Crystal record: MoRuSi (P-6m2)

MoRuSi was modelled from MoRuGe (P-6m2) by replacing Ge by Si.

How was it computed?
The geometry is from r2SCAN (VASP, 500 eV cutoff) under symmetry constraints. Single-point runs followed with RPA@r2SCAN (VASP). Values from the hybrid HSE06 (VASP) and PBEsol (GPAW) follow a separate relaxation.

Computing times, on virtual CPUs of a shared Intel Xeon server
Method | k-points | One run
r2SCAN (VASP) | 9×9×12 | not given
r2SCAN (GPAW) | 9×9×12 | 72 s on 2 CPUs
PBEsol (GPAW) | 9×9×12 | 40 s on 2 CPUs
r2SCAN+rVV10 (VASP) | 9×9×12 | not given
OFR2 (VASP) | 9×9×12 | not given
HSE06 (VASP) | 8×8×12 | not given
RPA@r2SCAN (VASP) | n/a | not given
One run is the wall time to compute the 3-atom cell from scratch, at fixed geometry with those k-points, plus any analysis of its bands, orbitals and charges, which differs between methods. HSE06 (VASP) takes its exact exchange from every second k-point along each axis. The RPA's time for a cell covers about twenty starts of its program, on the primitive cell and several k-meshes, which count as one run.

The RPA's numerical error is about 5 meV per atom in a crystal with a clear gap and 15 in one without, or at times three times that, so it doesn't resolve smaller differences. HSE06 tends to make a metal's bands too wide and its moments too large, so a GGA is often nearer to measurement. The density of states is a broadened average over interpolated bands, and can be 20% or more from the value at the Fermi level itself.

Where are the atoms?
The crystal is hexagonal (P-6m2). Its primitive cell in fractional coordinates:
a, b, c = 4.151, 4.151, 2.796 Å; α, β, γ = 90°, 90°, 120°
Si 0.6667 0.3333 0.5
Mo 0 0 0
Ru 0.3333 0.6667 0.5

What does the calculation predict?
Property | Method and value
Formation energy (eV/atom) | r2SCAN gives −0.341, HSE06 gives −0.411, PBEsol gives −0.393, RPA@r2SCAN gives −0.303
Volume per atom (Å³) | r2SCAN gives 13.91, HSE06 gives 13.67, PBEsol gives 13.73
Bulk modulus (GPa) | r2SCAN gives 268, PBEsol gives 270
Density of states at E_F (states/eV per atom) | r2SCAN gives 0.34, HSE06 gives 0.23, PBEsol gives 0.38
Shear modulus (GPa) | r2SCAN gives 94, PBEsol gives 101
Debye temperature from elasticity (K) | r2SCAN gives 451, PBEsol gives 466
Highest phonon at Γ (cm⁻¹) | PBEsol gives 403

It has no band gap in r2SCAN, and the states at the Fermi level are mainly Mo d and Ru d. It has none in HSE06 either.

What is known of its stability?
At 0 K, PBEsol finds no imaginary vibration at the zone centre.